YLaSi2O7 (C2)

This crystal was modelled from YLuSi2O7 (C2; itself made from Lu2Si2O7 by substitution) by replacing Lu by La.

How was it computed?
We optimised the atoms and lattice with plane-wave PBEsol in VASP, keeping the symmetry. We then ran the hybrid PBE0@PBE (GPAW) and rSCAN (GPAW) on the result. For comparison we relaxed it with the machine-learned potential SevenNet-0.

Computing times, on virtual CPUs of a shared server
Method | k-points | One run
PBEsol (VASP) | 5×5×6 | not given
rSCAN (GPAW) | 5×5×6 | 13 min on 8 CPUs
PBE0@PBE (GPAW) | 3×3×3 | 3.4 min on 4 CPUs
SevenNet-0 | n/a | under 1 s on 1 CPU
One run is the wall time to compute the 11-atom cell from scratch, at fixed geometry with those k-points, plus any analysis of its bands, orbitals and charges, which differs between methods.

Where are the atoms?
The crystal is monoclinic (C2). Its primitive cell in fractional coordinates:
a, b, c = 5.775, 5.775, 4.734 Å; α, β, γ = 96.65°, 96.65°, 104.55°
O 0.365 0.0637 0.2344
O 0.9363 0.635 0.7656
O 0.603 0.888 0.7774
O 0.112 0.397 0.2226
O 0.9645 0.0355 0.5
O 0.3748 0.3698 0.7181
O 0.6302 0.6252 0.2819
Si 0.7836 0.7866 0.5818
Si 0.2134 0.2164 0.4182
Y 0.3112 0.6888 0
La 0.706 0.294 0

La has 6 O at 2.35 to 2.53 Å; Y has 6 O at 2.23 to 2.28 Å; Si has 4 O at 1.63 to 1.67 Å.

What is known of its stability?
At 0 K, PBEsol finds no imaginary vibration at the zone centre.

What does the calculation predict?
Property | Method and value
Band gap (eV) | PBEsol gives 4.75, PBE0@PBE gives 7.51, rSCAN gives 5.40
Formation energy (eV/atom) | PBEsol gives −3.308, SevenNet-0 gives −3.252
Volume per atom (Å³) | PBEsol gives 13.64, SevenNet-0 gives 14.12
Mean static permittivity | PBEsol gives 10.6
Bulk modulus (GPa) | PBEsol gives 128, SevenNet-0 gives 122
Harmonic-mean electron mass (m_e) | PBEsol gives 0.551
Long-wavelength refractive index | PBEsol gives 1.84

In PBEsol the gap is nearly direct; the valence edge is mainly O p.